MgZrCoRh (P-42m)

MgZrCoRh was modelled from MgZrRuRh (F-43m) by rearranging the Mg and Zr atoms into a pattern of space group P-42m, then replacing Ru by Co.

Our DFT code relaxed the cell in r2SCAN, with our DFT code's soft PAW datasets, plane waves to 500 eV, Gaussian smearing of 0.1 eV. A copy was also relaxed with the hybrid HSE06 (our DFT code) and PBEsol (our DFT code).

Computing times, on virtual CPUs of a shared AMD EPYC server
Method | k-points | One run
r2SCAN (our DFT code) | 5×5×5 | 2 min on 1 CPU
PBEsol (our DFT code) | 5×5×5 | 62 s on 1 CPU
MS-PBEl (VASP) | 5×5×5 | not given
r2SCAN+rVV10 (our DFT code) | 5×5×5 | 56 s on 1 CPU
HSE06 (our DFT code) | 5×5×5 | 87 s on 8 CPUs
HSEsol+SOC (our DFT code) | 5×5×5 | 8.5 min on 16 CPUs
One run is the wall time to compute the 16-atom cell from scratch, at fixed geometry with those k-points, plus any analysis of its bands, orbitals and charges, which differs between methods.

The properties listed below are for a state with no moment on Co. HSE06 tends to make a metal's bands too wide and its moments too large, so a GGA is often nearer to measurement. The density of states is a broadened average over interpolated bands, and can be 20% or more from the value at the Fermi level itself.

The crystal is tetragonal (P-42m). Its primitive cell in extended XYZ format, in Å:
16
Lattice="-6.3177 0 0 0 0 -6.3177 0 -6.1732 0" pbc="T T T"
Mg 0 0 0
Mg 0 -3.087 -3.159
Mg -3.159 -3.087 0
Mg -3.159 -3.087 -3.159
Zr -3.159 0 -3.159
Zr -3.159 0 0
Zr 0 0 -3.159
Zr 0 -3.087 0
Co -1.601 -1.528 -1.601
Co -1.601 -4.646 -4.717
Co -4.717 -4.646 -1.601
Co -4.717 -1.528 -4.717
Rh -4.728 -4.624 -4.728
Rh -4.728 -1.55 -1.589
Rh -1.589 -1.55 -4.728
Rh -1.589 -4.624 -1.589

At 0 K, PBEsol finds no imaginary vibration at the zone centre.

Property | r2SCAN | HSE06 | PBEsol
Formation energy (eV/atom) | −0.409 | −0.434 | −0.432
Volume per atom (Å³) | 15.40 | 15.28 | 15.13
Bulk modulus (GPa) | 146 | n/a | 149
Density of states within 0.4 eV of E_F (states/eV per atom) | 0.38 | 0.27 | 0.41
Shear modulus (GPa) | 66 | n/a | 64
Debye temperature from elasticity (K) | 398 | n/a | 392

It has no band gap in r2SCAN. It has none in HSE06 or HSEsol+SOC either.